Computed properties of Sr2BrCl3 (P-4m2)

Sr2BrCl3 was derived from SrCl2 (Fm-3m) by replacing 25% of the Cl by Br in an ordered pattern.

How was it computed?
r2SCAN: meta-GGA DFT (VASP), gave the structure
HSE06: hybrid DFT (Quantum ESPRESSO), at the r2SCAN geometry
PBEsol: plane-wave DFT (VASP), relaxed for itself

Computing times, on virtual CPUs of a shared Intel Xeon server
Method | k-points | One run
r2SCAN (VASP) | 6×6×4 | not given
PBEsol (VASP) | 6×6×4 | not given
HSE06 (Quantum ESPRESSO) | 3×3×2 | 4.9 min on 2 CPUs
HSE06+BSE (VASP) | 5×5×4 | not given
One run is the wall time to compute the 6-atom cell from scratch, at fixed geometry with those k-points, plus any analysis of its bands, orbitals and charges, which differs between methods. The time of a method with +BSE in its name includes its semilocal bands and screening, but not the run whose gap it borrows.

The formation energy's elemental references include the Br2 molecule. The thermal expansion is from quasi-harmonic theory to first order, for the perfect crystal. Against 74 measured crystals, r2SCAN's mean coefficient was typically 10% off, and one time in ten 30% or more. PBEsol's was no worse, at 9% and 21%. The phonons were computed in supercells, with k-meshes of their own. The learned potential's expansion is only a rough guide: typically 10% off PBEsol's, and at times a third or more.

Where are the atoms?
Tetragonal, P-4m2 (No. 115), with a = 5.022 Å, c = 7.105 Å
Br 1d (0, 0, 1/2)
Cl 1b (1/2, 1/2, 0), 1a (0, 0, 0), 1c (1/2, 1/2, 1/2)
Sr 2g (0, 1/2, 0.242)

What is known of its stability?
At 0 K, r2SCAN finds no imaginary vibration at the zone centre. Its r2SCAN energy of mixing from SrCl2 and SrBr2 in the Fm-3m structure is +12 meV/atom.

What does the calculation predict?
Band gap (eV): r2SCAN gives 5.44, HSE06 gives 5.89, PBEsol gives 4.74
Formation energy (eV/atom): r2SCAN gives −2.749, PBEsol gives −2.475
Volume per atom (Å³): r2SCAN gives 29.87, PBEsol gives 28.83
Mean linear thermal expansion coefficient at 300 K (10⁻⁶/K): r2SCAN gives 23.5, PBEsol gives 24.2

In r2SCAN the gap is indirect; the valence edge is mainly Cl p and Br p; the conduction edge is mainly Cl s and Sr s. M11-L in the program VASP has no result, as it failed a test of convergence. Excitons were added by the Bethe-Salpeter equation (HSE06+BSE, in VASP), on PBEsol bands moved rigidly to the gap of HSE06. The equation's k-mesh and limited bands can put its refractive index 5% off, or 10% near the absorption edge. HSE06's gap is often 1 to 3 eV too narrow in a wide-gap crystal, and about 1 eV in a thin film, which puts the excitons too low by as much, and an index up to 15% too high. In HSE06+BSE, the mean refractive index at 589 nm is 1.91.